Relaxed structures: LaRu3Si2

In LaRu3Si2, every Ru atom was replaced by Zn, Ag or Ir. Each began in the structure of LaRu3Si2, and the atoms and the lattice relaxed within its symmetry.

LaZn3Si2 (P6/mmm), relaxed in PBE:
{"group": "P6/mmm", "cell": {"a": 5.626, "c": 4.044}, "sites": [["La", "1a", 0, 0, 0], ["Si", "2c", "1/3", "2/3", 0], ["Zn", "3g", 0, 0.5, 0.5]]}

LaAg3Si2 (P6/mmm), held on the lattice of LaRu3Si2, relaxed in PBE:
{"group": "P6/mmm", "cell": {"a": 5.689, "c": 3.61}, "sites": [["Ag", "3g", 0, 0.5, 0.5], ["La", "1a", 0, 0, 0], ["Si", "2c", "1/3", "2/3", 0]]}
